Crystal record: Cu6TeS2Se3 (P3m1)

Cu6TeS2Se3 was derived from Cu2SSe (Cm; itself made from CuS by substitution) by replacing 33.3% of the S by Te in an ordered pattern.

We optimised the atoms and lattice with plane-wave PBEsol in VASP, keeping the symmetry. For comparison we relaxed it with the machine-learned potential MACE-MPA-0.

Computing times, on virtual CPUs of a shared server
Method | k-points | One run
PBEsol (VASP) | 9×9×2 | not given
r2SCAN (GPAW) | 9×9×2 | 4.9 min on 8 CPUs
MACE-MPA-0 | n/a | under 1 s on 1 CPU
One run is the wall time to compute the 12-atom cell from scratch, at fixed geometry with those k-points, plus any analysis of its bands, orbitals and charges, which differs between methods.

A machine-learned potential finds that this structure, once disturbed, distorts and gains at least 14 meV per atom. The density of states is a broadened average over interpolated bands, and can be 20% or more from the value at the Fermi level itself. The formation energy's elemental references include the S8 molecule. The k-mesh alone can make changes of about 3% in the density of states, so its trend here is hardly resolved.

Property | PBEsol | MACE-MPA-0
Formation energy (eV/atom) | −0.102 | −0.109
Volume per atom (Å³) | 18.83 | 20.08
Density of states within 0.4 eV of E_F (states/eV per atom) | 0.34 | n/a

It has no band gap in PBEsol, and the states at the Fermi level are mainly Cu d and Se p.

At 0 K, MACE-MPA-0 finds it unstable, with imaginary vibration at the zone centre (down to 27i cm⁻¹).

Trigonal, P3m1 (No. 156), with a = 3.884 Å, c = 17.290 Å
Te 1a (0, 0, 0.9380)
S 1a (0, 0, 0.0803), 1a (0, 0, 0.5692)
Cu 1c (2/3, 1/3, 0.3896), 1b (1/3, 2/3, 0.8811), 1c (2/3, 1/3, 0.1078), 1c (2/3, 1/3, 0.7084), 1b (1/3, 2/3, 0.6019), 1b (1/3, 2/3, 0.2910)
Se 1a (0, 0, 0.4357), 1c (2/3, 1/3, 0.2503), 1b (1/3, 2/3, 0.7466)